Crystal record: Sr3SiH2 (Cmcm)

Sr3SiH2 was derived from Ca3PbH2 (Cmcm) by replacing Ca by Sr, then replacing Pb by Si.

We optimised the atoms and lattice with plane-wave HSE06 in our DFT code, keeping the symmetry. For comparison we relaxed it with r2SCAN (our DFT code), the machine-learned potential PET-OMat-S and r2SCAN+rVV10 (our DFT code).

Computing times, on virtual CPUs of a shared AMD EPYC server
Method | k-points | One run
HSE06 (our DFT code) | 4×4×5 | 85 s on 2 CPUs
HSE06 (VASP) | 2×2×3 | not given
r2SCAN (our DFT code) | 4×4×5 | 39 s on 1 CPU
r2SCAN+rVV10 (our DFT code) | 4×4×5 | 24 s on 1 CPU
ωB97X (VASP) | 2×2×3 | not given
PET-OMat-S | n/a | under 1 s on 1 CPU
One run is the wall time to compute the 12-atom cell from scratch, at fixed geometry with those k-points, plus any analysis of its bands, orbitals and charges, which differs between methods. Semilocal runs correct the energies, forces and stresses of HSE06 (VASP) for a coarse k-mesh, and a single run's time leaves them out.

The crystal is orthorhombic, Cmcm (No. 63), with a = 9.390 Å, b = 12.467 Å, c = 5.189 Å. Its sites are H 8e (0.160, 0, 0); Sr 4c (0, 0.1100, 3/4), 8g (0.301, 0.1231, 1/4); Si 4c (0, 0.2881, 1/4).

At 0 K, PBEsol in our DFT code finds no imaginary vibration at the zone centre.

Property | Method and value
Band gap (eV) | HSE06 gives 0.81, r2SCAN gives 0.62, r2SCAN+rVV10 gives 0.59
Formation energy (eV/atom) | HSE06 gives −0.449, r2SCAN gives −0.515, PET-OMat-S gives −0.406, r2SCAN+rVV10 gives −0.532
Volume per atom (Å³) | HSE06 gives 25.31, r2SCAN gives 25.32, PET-OMat-S gives 25.54, r2SCAN+rVV10 gives 24.95
Bulk modulus (GPa) | PET-OMat-S gives 29
Harmonic-mean electron mass (m_e) | r2SCAN gives 0.256, r2SCAN+rVV10 gives 0.250
Harmonic-mean hole mass (m_e) | r2SCAN gives 0.89, r2SCAN+rVV10 gives 0.87

In HSE06 the gap is direct; the valence edge is mainly Si p and Sr d; the conduction edge is mainly Sr d. ωB97X typically makes a semiconductor's gap 4.2 eV too wide. The hybrid ωB97X in the program VASP disagrees on the band gap, giving 4.63 eV. PBEsol in our DFT code disagrees on the band gap, giving 0.27 eV.